Trigonal YAgOS from first principles

YAgOS was built from YAgOTe (R3m; itself made from SrO by substitution) by replacing Te by S.

How was it computed?
We optimised the atoms and lattice with plane-wave PBEsol in VASP, keeping the symmetry. We then ran r2SCAN (VASP) on the result. For comparison we relaxed it with the machine-learned potential SevenNet-0.

Computing times, on virtual CPUs of a shared server
Method | k-points | One run
PBEsol (VASP) | 11×11×11 | 2.3 min on 1 CPU
r2SCAN (VASP) | 11×11×11 | 3.6 min on 2 CPUs
SevenNet-0 | n/a | under 1 s on 1 CPU
One run is the wall time to compute the 4-atom cell from scratch, at fixed geometry with those k-points, plus any analysis of its bands, orbitals and charges, which differs between methods.

A machine-learned potential finds that this structure, once disturbed, distorts and gains at least 89 meV per atom. The formation energy's elemental references include the S8 molecule.

Where are the atoms?
The crystal is trigonal (R3m). Its primitive cell in fractional coordinates:
a, b, c = 3.743, 3.743, 5.994 Å; α, β, γ = 108.19°, 108.19°, 60°
O 0.024 0.024 0.0721
Y 0.7298 0.7298 0.1894
Ag 0.244 0.244 0.732
S 0.5022 0.5022 0.5065

Y has 3 O at 2.26 and 3 S at 2.80 Å; Ag has 3 S at 2.50 Å.

What is known of its stability?
At 0 K, SevenNet-0 finds no imaginary vibration in a supercell of 32 atoms.

What does the calculation predict?
Property | Method and value
Band gap (eV) | PBEsol gives 0.82, r2SCAN gives 1.39
Formation energy (eV/atom) | PBEsol gives −1.773, SevenNet-0 gives −1.717
Volume per atom (Å³) | PBEsol gives 16.96, SevenNet-0 gives 17.58
Bulk modulus (GPa) | SevenNet-0 gives 73
Harmonic-mean electron mass (m_e) | PBEsol gives 0.256
Harmonic-mean hole mass (m_e) | PBEsol gives 0.52

In PBEsol the gap is indirect; the valence edge is mainly S p and Ag d.